Computed properties of Hf2Ir2Co2InSi (P-4m2)

This crystal was modelled from Hf2Ir2Co2InGa (P-4m2) by rearranging the In and Hf atoms into a pattern of space group P-4m2, then replacing Ga by Si.

How was it computed?
VASP relaxed the cell in r2SCAN, with PBE PAW potentials (Si, Co, In_d, Hf_pv, Ir), a 450 eV cutoff, Gaussian smearing of 0.1 eV. A copy was also relaxed with PBEsol (VASP) and the machine-learned potential PET-OMat-S.

Computing times, on virtual CPUs of a shared Intel Xeon server
Method | k-points | One run
r2SCAN (VASP) | 8×8×6 | not given
r2SCAN (GPAW) | 8×8×6 | 2.9 min on 6 CPUs
PBEsol (VASP) | 8×8×6 | not given
PET-OMat-S | n/a | under 1 s on 1 CPU
PBEsol+DMFT (w2dynamics) | 8×8×6 | not given
One run is the wall time to compute the 8-atom cell from scratch, at fixed geometry with those k-points, plus any analysis of its bands, orbitals and charges, which differs between methods. DMFT's k-points and times are for primitive cells, which can have fewer atoms, and one run covers its bands and all the iterations of its loop.

The properties listed below are for a state with no moment on Co. The density of states is a broadened average over interpolated bands, and can be 20% or more from the value at the Fermi level itself.

Where are the atoms?
data_Hf2Ir2Co2InSi
_symmetry_space_group_name_H-M 'P-4m2'
_symmetry_Int_Tables_number 115
_cell_length_a 4.584
_cell_length_b 4.584
_cell_length_c 5.835
_cell_angle_alpha 90
_cell_angle_beta 90
_cell_angle_gamma 90
loop_
_atom_site_label
_atom_site_fract_x
_atom_site_fract_y
_atom_site_fract_z
Co1 0.5 0 0.2771
Si1 0 0 0.5
Hf1 0.5 0.5 0
Hf2 0 0 0
In1 0.5 0.5 0.5
Ir1 0 0.5 0.2477

What does the calculation predict?
Property | r2SCAN | PBEsol | PET-OMat-S
Formation energy (eV/atom) | −0.425 | −0.466 | −0.461
Volume per atom (Å³) | 15.32 | 15.09 | 15.84
Bulk modulus (GPa) | n/a | n/a | 166
Density of states at E_F (states/eV per atom) | 0.61 | 0.68 | n/a

It has no band gap in r2SCAN. Dynamical mean-field theory (PBEsol+DMFT in w2dynamics; U = 7.3 eV and J = 0.88 eV on Co d) describes the paramagnet at 600 K. Such results depend on U and J. The paramagnet is a Fermi liquid. It has a mass enhancement of 1.6 and no large unscreened d moment.

What is known of its stability?
At 0 K, PET-OMat-S finds a vibration that is very soft or unstable.